CuAsPCl (P3m1)

CuAsPCl was built from CuSbPI (P3m1; itself made from MnTe by substitution) by replacing I by Cl, then replacing Sb by As.

Method
VASP relaxed the cell in PBE+D3(BJ), with PBE PAW potentials (P, Cl, Cu, As), a 500 eV cutoff, Gaussian smearing of 0.02 eV. That geometry also served for G0W0@PBE (ABINIT). A copy was also relaxed with the machine-learned potential MACE-MPA-0+D3(BJ).

Computing times, on virtual CPUs of a shared server
Method | k-points | One run
PBE+D3(BJ) (VASP) | 9×9×4 | not given
r2SCAN+D3(BJ) (GPAW) | 9×9×4 | 2 min on 2 CPUs
HSE06 (PySCF) | 5×5×3 | not given
G0W0@PBE (ABINIT) | 4×4×2 | not given
MACE-MPA-0+D3(BJ) | n/a | under 1 s on 1 CPU
One run is the wall time to compute the 4-atom cell from scratch, at fixed geometry with those k-points, plus any analysis of its bands, orbitals and charges, which differs between methods.

A machine-learned potential finds that this structure, once disturbed, distorts and gains at least 118 meV per atom. The G0W0@PBE k-mesh misses a band edge, which was reached by a step of 0.39 eV along the PBE+D3(BJ) bands. The formation energy's elemental references include orthorhombic P. A review of the runs doubts the band gap from G0W0@PBE (ABINIT), as the step to a band edge, which was taken from another method's bands, may not hold here.

Structure
The crystal is trigonal (P3m1). Its primitive cell in fractional coordinates:
a, b, c = 3.559, 3.559, 6.641 Å; α, β, γ = 90°, 90°, 120°
P 0.6667 0.3333 0.7321
Cu 0 0 0.52
As 0 0 0.9339
Cl 0.3333 0.6667 0.314

Stability
At 0 K, PBE+D3(BJ) finds no imaginary vibration at the zone centre, though MACE-MPA-0+D3(BJ) finds almost no stiffness against one strain.

Properties
Property | Method and value
Band gap (eV) | PBE+D3(BJ) gives 0.28, G0W0@PBE gives 0.43
Formation energy (eV/atom) | PBE+D3(BJ) gives −0.164, MACE-MPA-0+D3(BJ) gives −0.208
Volume per atom (Å³) | PBE+D3(BJ) gives 18.21, MACE-MPA-0+D3(BJ) gives 18.24
Bulk modulus (GPa) | PBE+D3(BJ) gives 49
Shear modulus (GPa) | PBE+D3(BJ) gives 18

The hybrid HSE06 in the program PySCF disagrees on the band gap, giving 0.85 eV.